Relaxed structures: Na2CO3

One point defect at a time was put into Na2CO3: C vacancy; O vacancy (site 1 of 2). The perfect cell has 36 atoms. Its lattice was held, and the atoms relaxed.

Na2CO3 (P-1), relaxed in PBE (VASP):
{"group": "P-1", "cell": {"a": 5.215, "b": 5.215, "c": 6.144, "alpha": 79.58, "beta": 79.58, "gamma": 61.59}, "sites": [["C", "2i", 0.3368, 0.3368, 0.2487], ["Na", "1a", 0, 0, 0], ["Na", "1b", 0, 0, 0.5], ["Na", "2i", 0.3296, 0.3295, 0.7471], ["O", "2i", 0.1889, 0.6104, 0.2872], ["O", "2i", 0.2117, 0.2117, 0.1729], ["O", "2i", 0.3897, 0.811, 0.7129]]}

A neutral C vacancy in Na2CO3 (P-1), 36-atom cell, relaxed in PBE (VASP):
35
Lattice="-4.1072 -0.6619 -6.0031 3.8391 3.9287 -6.007 3.5905 -5.2449 -6.0109" pbc="T T T"
Na 2.891 -1.594 -15.031
O 2.644 0.291 -13.683
O 1.035 -2.617 -13.598
O 4.261 -2.119 -13.175
Na 2.255 -1.382 -11.949
Na 4.71 -2.635 -10.859
O 0.509 -0.149 -10.917
O 5.757 -0.01 -10.901
Na -0.814 -2.58 -10.586
C 1.856 -4.173 -10.543
C -0.615 0.386 -10.536
C 4.585 0.399 -10.486
O 1.052 -5.171 -10.327
O 1.478 -2.965 -10.234
O 3.646 -0.465 -10.23
O -0.661 1.656 -10.24
Na 1.907 1.753 -10.073
Na 1.685 -1.047 -9.002
O 1.66 0.999 -7.781
O 3.707 -3.703 -7.743
O -0.369 -1.535 -7.682
Na -0.829 0.964 -7.572
Na 1.229 -3.765 -7.52
C 3.943 -2.452 -7.482
C -1.383 -2.35 -7.543
Na 4.076 0.526 -7.464
O 1.93 2.396 -7.358
O -2.575 -1.906 -7.293
O 2.958 -1.683 -7.091
Na 1.044 -0.625 -6.05
Na -4.014 -0.689 -5.98
O -0.553 0.872 -5.047
O 2.419 0.326 -4.437
O 0.523 -2.254 -4.318
Na 0.598 -0.197 -3.14

A neutral O vacancy (site 1 of 2) in Na2CO3 (P-1), 36-atom cell, relaxed in PBE (VASP):
35
Lattice="-4.1072 -0.6619 -6.0031 3.8391 3.9287 -6.007 3.5905 -5.2449 -6.0109" pbc="T T T"
Na 2.865 -1.648 -15.025
O 2.82 0.244 -13.659
O 1.106 -2.4 -13.576
Na 7.317 -1.336 -12.084
Na 2.33 -1.349 -11.952
O 0.472 -0.174 -10.907
O 5.754 0.08 -10.928
C 1.809 -4.191 -10.567
Na -0.656 -2.661 -10.555
O 0.767 -4.961 -10.525
C -0.663 0.333 -10.509
C 4.554 0.362 -10.51
Na 1.836 1.924 -10.489
Na 4.502 -2.867 -10.387
O -0.763 1.618 -10.307
O 1.713 -2.953 -10.161
O 3.706 -0.593 -10.249
Na 1.702 -0.927 -8.989
O 4 -3.613 -7.851
O -0.236 -1.574 -7.691
O 1.532 1.042 -7.677
O 2.264 3.14 -7.716
Na 1.432 -3.684 -7.62
C -1.222 -2.403 -7.496
C 4.071 -2.358 -7.51
Na -1.075 0.734 -7.545
C 1.265 2.321 -7.505
Na 4.045 0.626 -7.439
O -2.401 -1.968 -7.151
O 3.003 -1.722 -7.112
Na 1.079 -0.674 -5.994
O -0.641 0.606 -4.998
O 0.359 -2.323 -4.335
O 2.415 0.225 -4.306
Na 0.475 -0.41 -3.006
